Relaxed structures: LiRhGa2

In LiRhGa2, every Ga atom was replaced by Al, Sc, Zn or In. Each began in the structure of LiRhGa2, and the atoms and the lattice relaxed within its symmetry.

LiRhGa2 (Fm-3m), relaxed in WC (GPAW):
{"group": "Fm-3m", "cell": {"a": 6.024}, "sites": [["Ga", "8c", 0.25, 0.25, 0.25], ["Li", "4b", 0, 0, 0.5], ["Rh", "4a", 0, 0, 0]]}

LiRhAl2 (Fm-3m), relaxed in WC (GPAW):
{"group": "Fm-3m", "cell": {"a": 6.009}, "sites": [["Al", "8c", 0.25, 0.25, 0.25], ["Li", "4b", 0, 0, 0.5], ["Rh", "4a", 0, 0, 0]]}

LiRhSc2 (Fm-3m), relaxed in r2SCAN (our DFT code):
{"group": "Fm-3m", "cell": {"a": 6.544}, "sites": [["Li", "4b", 0, 0, 0.5], ["Rh", "4a", 0, 0, 0], ["Sc", "8c", 0.25, 0.25, 0.25]]}

LiRhSc2 (Fm-3m), relaxed in WC (GPAW):
{"group": "Fm-3m", "cell": {"a": 6.5}, "sites": [["Li", "4b", 0, 0, 0.5], ["Rh", "4a", 0, 0, 0], ["Sc", "8c", 0.25, 0.25, 0.25]]}

LiRhZn2 (Fm-3m), relaxed in r2SCAN (our DFT code):
{"group": "Fm-3m", "cell": {"a": 5.958}, "sites": [["Li", "4b", 0, 0, 0.5], ["Rh", "4a", 0, 0, 0], ["Zn", "8c", 0.25, 0.25, 0.25]]}

LiRhZn2 (Fm-3m), relaxed in PBEsol (VASP):
{"group": "Fm-3m", "cell": {"a": 5.939}, "sites": [["Li", "4b", 0, 0, 0.5], ["Rh", "4a", 0, 0, 0], ["Zn", "8c", 0.25, 0.25, 0.25]]}

LiRhZn2 (Fm-3m), relaxed in WC (GPAW):
{"group": "Fm-3m", "cell": {"a": 5.96}, "sites": [["Li", "4b", 0, 0, 0.5], ["Rh", "4a", 0, 0, 0], ["Zn", "8c", 0.25, 0.25, 0.25]]}

LiRhIn2 (Fm-3m), relaxed in r2SCAN (our DFT code):
{"group": "Fm-3m", "cell": {"a": 6.464}, "sites": [["In", "8c", 0.25, 0.25, 0.25], ["Li", "4b", 0, 0, 0.5], ["Rh", "4a", 0, 0, 0]]}

LiRhIn2 (Fm-3m), relaxed in WC (GPAW):
{"group": "Fm-3m", "cell": {"a": 6.447}, "sites": [["In", "8c", 0.25, 0.25, 0.25], ["Li", "4b", 0, 0, 0.5], ["Rh", "4a", 0, 0, 0]]}

LiRhIn2 (Fm-3m), relaxed in LDA (SIESTA):
{"group": "Fm-3m", "cell": {"a": 6.385}, "sites": [["In", "8c", 0.25, 0.25, 0.25], ["Li", "4b", 0, 0, 0.5], ["Rh", "4a", 0, 0, 0]]}

LiRhAl2 (Fm-3m), held on the lattice of LiRhGa2, relaxed in r2SCAN (our DFT code):
{"group": "Fm-3m", "cell": {"a": 6.007}, "sites": [["Al", "8c", 0.25, 0.25, 0.25], ["Li", "4b", 0, 0, 0.5], ["Rh", "4a", 0, 0, 0]]}

LiRhAl2 (Fm-3m), held on the lattice of LiRhGa2, relaxed in WC (GPAW):
{"group": "Fm-3m", "cell": {"a": 6.024}, "sites": [["Al", "8c", 0.25, 0.25, 0.25], ["Li", "4b", 0, 0, 0.5], ["Rh", "4a", 0, 0, 0]]}
